Relaxed structures: HfTa2Ge2Si4

In HfTa2Ge2Si4, every Hf atom was replaced by Ti, Zr or Nb. Each began in the structure of HfTa2Ge2Si4, and the atoms and the lattice relaxed within its symmetry.

HfTa2Ge2Si4 (C222), relaxed in r2SCAN (our DFT code):
{"group": "C222", "cell": {"a": 4.893, "b": 8.444, "c": 6.71}, "sites": [["Ge", "4g", 0, 0.1592, 0], ["Hf", "2b", 0, 0.5, 0], ["Si", "8l", 0.2438, 0.0788, 0.6601], ["Ta", "4k", 0.25, 0.25, 0.3378]]}

HfTa2Ge2Si4 (C222), relaxed in OFR2 (VASP):
{"group": "C222", "cell": {"a": 4.878, "b": 8.419, "c": 6.697}, "sites": [["Ge", "4g", 0, 0.1596, 0], ["Hf", "2b", 0, 0.5, 0], ["Si", "8l", 0.2443, 0.079, 0.6604], ["Ta", "4k", 0.25, 0.25, 0.3377]]}

HfTa2Ge2Si4 (C222), relaxed in r2SCAN+SOC (our DFT code):
{"group": "C222", "cell": {"a": 4.89, "b": 8.439, "c": 6.71}, "sites": [["Ge", "4g", 0, 0.1593, 0], ["Hf", "2b", 0, 0.5, 0], ["Si", "8l", 0.2438, 0.0788, 0.6602], ["Ta", "4k", 0.25, 0.25, 0.3379]]}

TiTa2Ge2Si4 (C222), relaxed in r2SCAN (our DFT code):
{"group": "C222", "cell": {"a": 4.799, "b": 8.363, "c": 6.636}, "sites": [["Ge", "4g", 0, 0.1593, 0], ["Si", "8l", 0.2475, 0.0771, 0.6657], ["Ta", "4k", 0.25, 0.25, 0.3393], ["Ti", "2b", 0, 0.5, 0]]}

TiTa2Ge2Si4 (C222), relaxed in PBEsol (our DFT code):
{"group": "C222", "cell": {"a": 4.777, "b": 8.322, "c": 6.625}, "sites": [["Ge", "4g", 0, 0.1603, 0], ["Si", "8l", 0.2481, 0.0775, 0.6663], ["Ta", "4k", 0.25, 0.25, 0.3391], ["Ti", "2b", 0, 0.5, 0]]}

TiTa2Ge2Si4 (C222), relaxed in r2SCAN+SOC (our DFT code):
{"group": "C222", "cell": {"a": 4.797, "b": 8.36, "c": 6.638}, "sites": [["Ge", "4g", 0, 0.1594, 0], ["Si", "8l", 0.2474, 0.077, 0.6657], ["Ta", "4k", 0.25, 0.25, 0.3394], ["Ti", "2b", 0, 0.5, 0]]}

ZrTa2Ge2Si4 (C222), relaxed in PBEsol (our DFT code):
{"group": "C222", "cell": {"a": 4.884, "b": 8.419, "c": 6.718}, "sites": [["Ge", "4g", 0, 0.1603, 0], ["Si", "8l", 0.2445, 0.0793, 0.6601], ["Ta", "4k", 0.25, 0.25, 0.338], ["Zr", "2b", 0, 0.5, 0]]}

ZrTa2Ge2Si4 (C222), relaxed in r2SCAN+SOC (our DFT code):
{"group": "C222", "cell": {"a": 4.914, "b": 8.463, "c": 6.735}, "sites": [["Ge", "4g", 0, 0.1593, 0], ["Si", "8l", 0.2433, 0.0789, 0.6592], ["Ta", "4k", 0.25, 0.25, 0.3385], ["Zr", "2b", 0, 0.5, 0]]}

NbTa2Ge2Si4 (C222), relaxed in PBEsol (our DFT code):
{"group": "C222", "cell": {"a": 4.815, "b": 8.369, "c": 6.619}, "sites": [["Ge", "4g", 0, 0.1628, 0], ["Nb", "2b", 0, 0.5, 0], ["Si", "8l", 0.2429, 0.0765, 0.6643], ["Ta", "4k", 0.25, 0.25, 0.3402]]}

NbTa2Ge2Si4 (C222), relaxed in OFR2 (VASP):
{"group": "C222", "cell": {"a": 4.827, "b": 8.389, "c": 6.617}, "sites": [["Ge", "4g", 0, 0.1628, 0], ["Nb", "2b", 0, 0.5, 0], ["Si", "8l", 0.2422, 0.0759, 0.6645], ["Ta", "4k", 0.25, 0.25, 0.3407]]}

NbTa2Ge2Si4 (C222), relaxed in r2SCAN+SOC (our DFT code):
{"group": "C222", "cell": {"a": 4.839, "b": 8.408, "c": 6.628}, "sites": [["Ge", "4g", 0, 0.1624, 0], ["Nb", "2b", 0, 0.5, 0], ["Si", "8l", 0.2417, 0.0757, 0.6641], ["Ta", "4k", 0.25, 0.25, 0.3408]]}
